Relaxed structures: La2Si3N4O3

Films of La2Si3N4O3 with (100) faces were cut to different thicknesses. Each has the bulk's composition, and bare surfaces. Indices refer to the conventional cell of the ordered crystal (P-421m). The in-plane lattice was held at the bulk's, and all atoms relaxed.

La2Si3N4O3 (P-421m), relaxed in PBE (SIESTA):
{"group": "P-42_1m", "cell": {"a": 7.852, "c": 5.174}, "sites": [["La", "4e", 0.1705, 0.3295, 0.497], ["N", "8f", 0.0761, 0.8303, 0.8058], ["O", "2c", 0, 0.5, 0.8372], ["O", "4e", 0.1326, 0.6326, 0.2742], ["Si", "2a", 0, 0, 0], ["Si", "4e", 0.145, 0.645, 0.9525]]}

The (100) surface of La2Si3N4O3 (P-421m), 3.9 Å film, relaxed in PBE (SIESTA):
12
Lattice="7.8519 0 0 0 5.1738 0 0 0 15.6391" pbc="T T F"
O 7.032 1.495 6.688
La 1.622 2.663 6.86
N 5.192 4.049 6.897
N 2.604 0.66 6.953
Si 6.35 0.129 7.312
O 0 4.417 7.82
Si 3.926 4.945 7.82
Si 1.502 0.129 8.327
N 5.248 0.66 8.686
N 2.66 4.049 8.742
La 6.23 2.663 8.779
O 0.82 1.495 8.951

The (100) surface of La2Si3N4O3 (P-421m), 7.8 Å film, relaxed in PBE (SIESTA):
24
Lattice="7.8519 0 0 0 5.1738 0 0 0 19.5229" pbc="T T F"
O 7.004 1.533 6.531
N 3.18 0.917 6.594
La 1.814 2.462 6.572
Si 6.634 0.053 7
O 0.137 4.337 7.398
N 5.326 4.441 7.604
Si 3.789 0.1 7.953
N 2.583 4.078 8.511
O 1.003 1.363 8.791
Si 1.082 4.87 8.821
La 6.428 2.61 9.011
N 4.205 1.089 9.392
N 0.279 4.084 10.131
La 2.502 2.564 10.511
Si 5.008 0.304 10.702
O 4.929 3.811 10.732
N 6.509 1.096 11.012
Si 7.715 5.074 11.57
N 1.4 0.733 11.919
O 4.063 0.837 12.125
Si 2.708 5.121 12.523
N 7.106 4.257 12.929
La 5.74 2.712 12.951
O 3.078 3.641 12.991

The (100) surface of La2Si3N4O3 (P-421m), 11.7 Å film, relaxed in PBE (SIESTA):
36
Lattice="7.8519 0 0 0 5.1738 0 0 0 23.4066" pbc="T T F"
N 3.116 0.844 6.499
O 7.035 1.467 6.649
La 1.855 2.473 6.567
Si 6.622 5.147 7.029
N 5.298 4.226 7.352
O 0.114 4.307 7.596
Si 3.868 0.035 7.798
N 2.642 4.104 8.503
O 1.079 1.39 8.835
Si 1.162 4.898 8.899
N 4.515 1.044 9.129
La 6.524 2.605 9.066
N 0.506 4.161 10.319
La 2.565 2.585 10.44
Si 5.072 0.252 10.56
O 4.999 3.761 10.66
N 6.519 1.01 11.122
Si 0 0.001 11.703
O 3.926 0.818 11.703
N 1.333 1.01 12.284
O 2.853 3.761 12.746
Si 2.78 0.252 12.847
La 5.287 2.585 12.967
N 7.346 4.161 13.087
N 3.337 1.044 14.278
La 1.328 2.605 14.34
Si 6.69 4.898 14.508
O 6.773 1.39 14.572
N 5.21 4.104 14.903
Si 3.984 0.035 15.608
O 7.738 4.307 15.81
N 2.554 4.226 16.054
Si 1.23 5.147 16.378
O 0.816 1.467 16.757
La 5.997 2.473 16.839
N 4.736 0.844 16.908
